Relaxed structures: AlB2N2P

Hydrostatic pressure was applied to AlB2N2P. The atoms and the lattice relaxed at each pressure.

AlB2N2P (P-6m2), unstable to distortion according to a learned potential, relaxed in LDA (VASP):
{"group": "P-6m2", "cell": {"a": 2.974, "c": 19.843}, "sites": [["Al", "2g", 0, 0, 0.3355], ["B", "1a", 0, 0, 0], ["B", "1b", 0, 0, 0.5], ["B", "2g", 0, 0, 0.1632], ["N", "2h", "1/3", "2/3", 0.1634], ["N", "2i", "2/3", "1/3", 0.3345], ["P", "1d", "1/3", "2/3", 0.5], ["P", "1e", "2/3", "1/3", 0]]}

AlB2N2P (P-6m2), at 1 GPa, relaxed in PBE+D3(BJ) (ABINIT) (doubtful):
{"group": "P-6m2", "cell": {"a": 2.986, "c": 19.377}, "sites": [["Al", "2g", 0, 0, 0.3374], ["B", "1a", 0, 0, 0], ["B", "1b", 0, 0, 0.5], ["B", "2g", 0, 0, 0.1661], ["N", "2h", "1/3", "2/3", 0.1663], ["N", "2i", "2/3", "1/3", 0.3357], ["P", "1d", "1/3", "2/3", 0.5], ["P", "1e", "2/3", "1/3", 0]]}

AlB2N2P (P-6m2), at 1 GPa, relaxed in LDA (VASP):
{"group": "P-6m2", "cell": {"a": 2.97, "c": 19.198}, "sites": [["Al", "2g", 0, 0, 0.3346], ["B", "1a", 0, 0, 0], ["B", "1b", 0, 0, 0.5], ["B", "2g", 0, 0, 0.1642], ["N", "2h", "1/3", "2/3", 0.1645], ["N", "2i", "2/3", "1/3", 0.3335], ["P", "1d", "1/3", "2/3", 0.5], ["P", "1e", "2/3", "1/3", 0]]}

AlB2N2P (P-6m2), at 2 GPa, relaxed in PBE+D3(BJ) (ABINIT):
{"group": "P-6m2", "cell": {"a": 2.982, "c": 18.928}, "sites": [["Al", "2g", 0, 0, 0.3367], ["B", "1a", 0, 0, 0], ["B", "1b", 0, 0, 0.5], ["B", "2g", 0, 0, 0.1659], ["N", "2h", "1/3", "2/3", 0.1662], ["N", "2i", "2/3", "1/3", 0.3347], ["P", "1d", "1/3", "2/3", 0.5], ["P", "1e", "2/3", "1/3", 0]]}

AlB2N2P (P-6m2), at 2 GPa, relaxed in LDA (VASP):
{"group": "P-6m2", "cell": {"a": 2.966, "c": 18.767}, "sites": [["Al", "2g", 0, 0, 0.334], ["B", "1a", 0, 0, 0], ["B", "1b", 0, 0, 0.5], ["B", "2g", 0, 0, 0.1644], ["N", "2h", "1/3", "2/3", 0.1647], ["N", "2i", "2/3", "1/3", 0.3327], ["P", "1d", "1/3", "2/3", 0.5], ["P", "1e", "2/3", "1/3", 0]]}

AlB2N2P (P-6m2), at 3 GPa, relaxed in PBE+D3(BJ) (ABINIT):
{"group": "P-6m2", "cell": {"a": 2.978, "c": 18.559}, "sites": [["Al", "2g", 0, 0, 0.3362], ["B", "1a", 0, 0, 0], ["B", "1b", 0, 0, 0.5], ["B", "2g", 0, 0, 0.1658], ["N", "2h", "1/3", "2/3", 0.1661], ["N", "2i", "2/3", "1/3", 0.334], ["P", "1d", "1/3", "2/3", 0.5], ["P", "1e", "2/3", "1/3", 0]]}

AlB2N2P (P-6m2), at 3 GPa, relaxed in LDA (VASP):
{"group": "P-6m2", "cell": {"a": 2.963, "c": 18.411}, "sites": [["Al", "2g", 0, 0, 0.3338], ["B", "1a", 0, 0, 0], ["B", "1b", 0, 0, 0.5], ["B", "2g", 0, 0, 0.1644], ["N", "2h", "1/3", "2/3", 0.1649], ["N", "2i", "2/3", "1/3", 0.3323], ["P", "1d", "1/3", "2/3", 0.5], ["P", "1e", "2/3", "1/3", 0]]}
